Computed properties of K4Pd2SO5 (Cm)

This crystal was built from Na2PdO3 (C2/m) by replacing Na by K, then replacing 16.7% of the O by S in an ordered pattern.

How was it computed?
Our DFT code relaxed the cell in HSE06, with our DFT code's soft PAW datasets, plane waves to 420 eV, Gaussian smearing of 0.02 eV, and energies, forces and stresses corrected to twice the k-points along each axis by r2SCAN's change. A copy was also relaxed with r2SCAN (our DFT code) and the machine-learned potential SevenNet-l3i5.

Computing times, on virtual CPUs of a shared AMD EPYC server
Method | k-points | One run
HSE06 (our DFT code) | 3×3×3 | 1.7 min on 1 CPU
r2SCAN (our DFT code) | 6×6×5 | 3.2 min on 1 CPU
DD-RSH-CAM (our DFT code) | 3×3×3 | 2 min on 1 CPU
G0W0@r2SCAN (VASP) | 3×3×2 | not given
evGW0@r2SCAN (VASP) | 2×2×2 | not given
SevenNet-l3i5 | n/a | under 1 s on 1 CPU
One run is the wall time to compute the 12-atom cell from scratch, at fixed geometry with those k-points, plus any analysis of its bands, orbitals and charges, which differs between methods. One run of DD-RSH-CAM (our DFT code) leaves out the run for its permittivity. Semilocal runs correct the energies, forces and stresses of HSE06 (our DFT code) for a coarse k-mesh, and a single run's time leaves them out.

The formation energy's elemental references include the S8 molecule. The HSE06 k-mesh is coarse, which can put its gap about 0.05 eV off.

Where are the atoms?
The crystal is monoclinic (Cm). Its primitive cell in extended XYZ format, in Å:
12
Lattice="2.8767 -5.1441 -0.2157 2.8767 5.1441 -0.2157 -2.3731 0 6.4985" pbc="T T T"
S -0.588 0 4.5
O 3.83 0 1.69
O 3.127 -3.149 1.788
O 2.71 -1.991 4.032
O 2.71 1.991 4.032
O 3.127 3.149 1.788
K 0.084 0 0.433
K 1.717 0 2.869
K 1.1 -1.831 6.13
K 1.1 1.831 6.13
Pd 1.527 -3.353 3.022
Pd 1.527 3.353 3.022

What is known of its stability?
At 0 K, HSE06 finds no imaginary vibration at the zone centre.

What does the calculation predict?
Method | Band gap (eV) | Formation energy (eV/atom) | Volume per atom (Å³) | Bulk modulus (GPa)
HSE06 | 2.06 | −0.723 | 15.59 | n/a
r2SCAN | 0.95 | −0.930 | 15.34 | n/a
SevenNet-l3i5 | n/a | −0.749 | 16.70 | 54

In HSE06 the gap is indirect. The self-consistent evGW0@r2SCAN in the program VASP gives a band gap of 2.24 eV. The hybrid DD-RSH-CAM in our DFT code disagrees on the band gap, giving 2.77 eV.